Relaxed structures: CoRuP2

One point defect at a time was put into CoRuP2: P-on-Co antisite; P-on-Ru antisite. The perfect cell has 32 atoms. Its lattice was held, and the atoms relaxed.

A neutral P-on-Co antisite in CoRuP2 (P21/m), 32-atom cell, relaxed in r2SCAN (doubtful: the result may have an error that comes from the set-up or the analysis):
32
Lattice="-5.1901 0 -5.8073 5.1979 0 -5.7889 5.194 -6.6584 0.0092" pbc="T T T"
Co 0.005 -0.851 -10.463
Ru 2.837 -4.162 -9.999
P 0.963 -2.484 -9.195
P 6.118 -5.912 -9.126
P -0.983 -0.81 -8.275
P 4.259 -4.162 -7.911
Ru 2.595 -5.733 -7.577
Ru 2.595 -2.59 -7.577
Ru 7.768 -5.779 -7.52
Co -0.01 -2.392 -7.042
Co 5.2 -5.955 -6.949
Co 5.2 -2.369 -6.949
P 1.597 -0.866 -6.281
P -3.597 -0.799 -6.29
P 1.206 -4.162 -6.191
P 6.771 -4.162 -6.204
P 8.783 -5.949 -5.422
P 3.689 -5.81 -5.401
P 3.689 -2.513 -5.401
P -1.605 -2.374 -5.44
Co 0.001 -0.814 -4.665
Co 5.328 -4.162 -4.58
P -0.056 -4.162 -4.176
Ru 2.733 -4.162 -4.193
Ru 2.602 -0.935 -4.103
Ru -2.592 -0.73 -4.112
P 6.154 -5.84 -3.388
P 0.92 -2.412 -3.337
P -0.987 -0.855 -2.477
P 4.295 -4.162 -2.422
Ru 2.57 -2.545 -1.731
Co 5.18 -5.931 -1.235

A neutral P-on-Co antisite in CoRuP2 (P21/m), 32-atom cell, relaxed in PBEsol (doubtful: the result may have an error that comes from the set-up or the analysis):
32
Lattice="-5.1478 0 -5.7678 5.1783 0 -5.7699 5.1631 -6.606 -0.001" pbc="T T T"
Co 0.01 -0.839 -10.425
Ru 2.781 -4.129 -9.93
P 0.979 -2.454 -9.165
P 6.087 -5.846 -9.088
P -0.963 -0.821 -8.221
P 4.277 -4.129 -7.897
Ru 2.611 -5.689 -7.558
Ru 2.611 -2.569 -7.558
Ru 7.763 -5.678 -7.502
Co 0.029 -2.364 -6.985
Co 5.204 -5.915 -6.919
Co 5.204 -2.343 -6.919
P 1.614 -0.851 -6.257
P -3.549 -0.801 -6.256
P 1.27 -4.129 -6.171
P 6.697 -4.129 -6.172
P 8.743 -5.91 -5.395
P 3.681 -5.754 -5.389
P 3.681 -2.504 -5.389
P -1.583 -2.348 -5.393
Co -0.005 -0.813 -4.657
Co 5.257 -4.129 -4.572
P -0.086 -4.129 -4.219
Ru 2.673 -4.129 -4.163
Ru 2.577 -0.962 -4.067
Ru -2.586 -0.69 -4.066
P 6.126 -5.804 -3.397
P 0.909 -2.412 -3.318
P -0.979 -0.831 -2.452
P 4.303 -4.129 -2.411
Ru 2.584 -2.58 -1.732
Co 5.177 -5.894 -1.217

A neutral P-on-Ru antisite in CoRuP2 (P21/m), 32-atom cell, relaxed in r2SCAN (doubtful: the result may have an error that comes from the set-up or the analysis):
32
Lattice="-5.1901 0 -5.8073 5.1979 0 -5.7889 5.194 -6.6584 0.0092" pbc="T T T"
Co -0.006 -0.887 -10.47
Ru 2.646 -4.161 -9.909
P 6.068 -5.889 -9.189
P 0.978 -2.465 -9.159
P -0.974 -0.841 -8.266
P 4.267 -4.161 -8.174
Ru 7.78 -5.639 -7.63
Ru 2.567 -5.697 -7.421
Ru 2.567 -2.626 -7.421
Co 5.215 -5.922 -7.023
Co -0.029 -2.387 -6.977
Co 5.215 -2.401 -7.023
P 1.263 -4.161 -6.271
P -3.6 -0.88 -6.301
P 1.594 -0.784 -6.292
P 6.595 -4.161 -6.208
P 8.829 -5.834 -5.363
P -1.559 -2.489 -5.381
P 3.682 -5.871 -5.344
P 3.682 -2.452 -5.344
Co -0.01 -0.778 -4.671
Co 0.001 -4.161 -4.538
Co 5.218 -4.161 -4.409
Ru -2.599 -0.841 -4.06
Ru 2.595 -0.823 -4.051
P 3.022 -4.161 -4.011
P 6.168 -5.858 -3.352
P 0.87 -2.434 -3.4
P -0.978 -0.824 -2.468
P 4.418 -4.161 -2.253
Ru 2.582 -2.684 -1.842
Co 5.161 -5.936 -1.169

A neutral P-on-Ru antisite in CoRuP2 (P21/m), 32-atom cell, relaxed in PBEsol (doubtful: the result may have an error that comes from the set-up or the analysis):
32
Lattice="-5.1478 0 -5.7678 5.1783 0 -5.7699 5.1631 -6.606 -0.001" pbc="T T T"
Co -0.003 -0.875 -10.437
Ru 2.625 -4.129 -9.858
P 6.043 -5.846 -9.158
P 0.976 -2.445 -9.122
P -0.956 -0.831 -8.215
P 4.279 -4.129 -8.146
Ru 7.763 -5.581 -7.622
Ru 2.586 -5.648 -7.407
Ru 2.586 -2.61 -7.407
Co 5.214 -5.883 -6.976
Co 5.214 -2.375 -6.976
Co 0.005 -2.348 -6.926
P -3.552 -0.873 -6.262
P 1.611 -0.778 -6.263
P 1.288 -4.129 -6.232
P 6.573 -4.129 -6.185
P 8.795 -5.786 -5.353
P -1.531 -2.472 -5.35
P 3.664 -5.819 -5.323
P 3.664 -2.438 -5.323
Co -0.018 -0.776 -4.668
Co -0.003 -4.129 -4.522
Co 5.164 -4.129 -4.423
P 2.951 -4.129 -3.97
Ru -2.592 -0.839 -4.024
Ru 2.571 -0.812 -4.025
P 6.124 -5.813 -3.354
P 0.865 -2.412 -3.388
P -0.971 -0.82 -2.446
P 4.426 -4.129 -2.245
Ru 2.585 -2.676 -1.852
Co 5.153 -5.91 -1.158
